Computed properties of EuRh2SiAs (Cmcm)

EuRh2SiAs was derived from EuRh2As2 (I4/mmm) by replacing 50% of the As by Si in an ordered pattern.

PBEsol: plane-wave DFT (VASP), gave the structure
MACE-MPA-0: machine-learned potential, relaxed for itself
SCAN: meta-GGA DFT (VASP), at the PBEsol geometry

Computing times, on virtual CPUs of a shared Intel Xeon server
Method | k-points | One run
PBEsol (VASP) | 6×5×6 | 4.1 min on 16 CPUs
SCAN (VASP) | 6×5×6 | 29 min on 4 CPUs
MACE-MPA-0 | n/a | under 1 s on 1 CPU
One run is the wall time to compute the 10-atom cell from scratch, at fixed geometry with those k-points, plus any analysis of its bands, orbitals and charges, which differs between methods.

PBEsol: Without U the 4f levels lie too near the Fermi level. SCAN: Without U the 4f levels lie too near the Fermi level. The density of states is a broadened average over interpolated bands, and can be 20% or more from the value at the Fermi level itself. The spins were started parallel, and another order may lie lower.

data_EuRh2SiAs
_symmetry_space_group_name_H-M 'Cmcm'
_symmetry_Int_Tables_number 63
_cell_length_a 5.754
_cell_length_b 10.285
_cell_length_c 5.74
_cell_angle_alpha 90
_cell_angle_beta 90
_cell_angle_gamma 90
loop_
_atom_site_label
_atom_site_fract_x
_atom_site_fract_y
_atom_site_fract_z
As1 0 0.3581 0.25
Si1 0 0.113 0.25
Rh1 0.2541 0 0
Eu1 0 0.2452 0.75

Property | PBEsol | MACE-MPA-0 | SCAN
Formation energy (eV/atom) | −1.005 | −0.948 | n/a
Spin moment per atom (μB) | 1.37 | n/a | 1.40
Volume per atom (Å³) | 16.98 | 18.03 | n/a
Bulk modulus (GPa) | n/a | 88 | n/a
Density of states within 0.4 eV of E_F (states/eV per atom) | 1.51 | n/a | 1.29

It has no band gap in PBEsol, and the states at the Fermi level are mainly Eu f and Rh d.

At 0 K, MACE-MPA-0 finds no imaginary vibration in a supercell of 80 atoms. Its PBEsol energy of mixing from EuRh2As2 and EuRh2Si2 in the I4/mmm structure is −36 meV/atom.